Relaxed structures: Ga4Se3S

In Ga4Se3S, one Ga atom in 24 (site 6 of 8) was replaced by Fe or Hg. All runs used one cell of 48 atoms, in which the atoms and the lattice relaxed.

Fe substituting for Ga (site 6 of 8) in Ga4Se3S (P3m1), 1 in 24, spin-polarized, relaxed in PBE+D3(BJ) (GPAW):
{"group": "P31m", "cell": {"a": 6.49, "c": 31.276}, "sites": [["Fe", "1a", 0, 0, 0.7998], ["Ga", "1a", 0, 0, 0.7205], ["Ga", "2b", "1/3", "2/3", 0.7121], ["Ga", "2b", "1/3", "2/3", 0.7899], ["Ga", "3c", 0, 0.3331, 0.468], ["Ga", "3c", 0, 0.3332, 0.5465], ["Ga", "3c", 0, 0.3345, 0.0348], ["Ga", "3c", 0, 0.3348, 0.9564], ["Ga", "3c", 0, 0.6666, 0.2117], ["Ga", "3c", 0, 0.6666, 0.29], ["S", "3c", 0, 0.3322, 0.8204], ["S", "3c", 0, 0.6662, 0.5794], ["Se", "1a", 0, 0, 0.0728], ["Se", "1a", 0, 0, 0.9188], ["Se", "2b", "1/3", "2/3", 0.0735], ["Se", "2b", "1/3", "2/3", 0.9179], ["Se", "3c", 0, 0.3223, 0.6767], ["Se", "3c", 0, 0.3333, 0.1734], ["Se", "3c", 0, 0.3333, 0.3285], ["Se", "3c", 0, 0.6665, 0.4296]]}

Hg substituting for Ga (site 6 of 8) in Ga4Se3S (P3m1), 1 in 24, spin-polarized, relaxed in PBE+D3(BJ) (GPAW):
{"group": "P31m", "cell": {"a": 6.518, "c": 31.241}, "sites": [["Ga", "1a", 0, 0, 0.7088], ["Ga", "2b", "1/3", "2/3", 0.7139], ["Ga", "2b", "1/3", "2/3", 0.7931], ["Ga", "3c", 0, 0.3329, 0.9577], ["Ga", "3c", 0, 0.3333, 0.5457], ["Ga", "3c", 0, 0.3334, 0.0362], ["Ga", "3c", 0, 0.3334, 0.467], ["Ga", "3c", 0, 0.6667, 0.29], ["Ga", "3c", 0, 0.6667, 0.2115], ["Hg", "1a", 0, 0, 0.7895], ["S", "3c", 0, 0.3596, 0.8257], ["S", "3c", 0, 0.6667, 0.5782], ["Se", "1a", 0, 0, 0.0745], ["Se", "1a", 0, 0, 0.9198], ["Se", "2b", "1/3", "2/3", 0.0745], ["Se", "2b", "1/3", "2/3", 0.92], ["Se", "3c", 0, 0.3333, 0.1735], ["Se", "3c", 0, 0.3333, 0.3282], ["Se", "3c", 0, 0.3398, 0.6741], ["Se", "3c", 0, 0.6667, 0.4289]]}
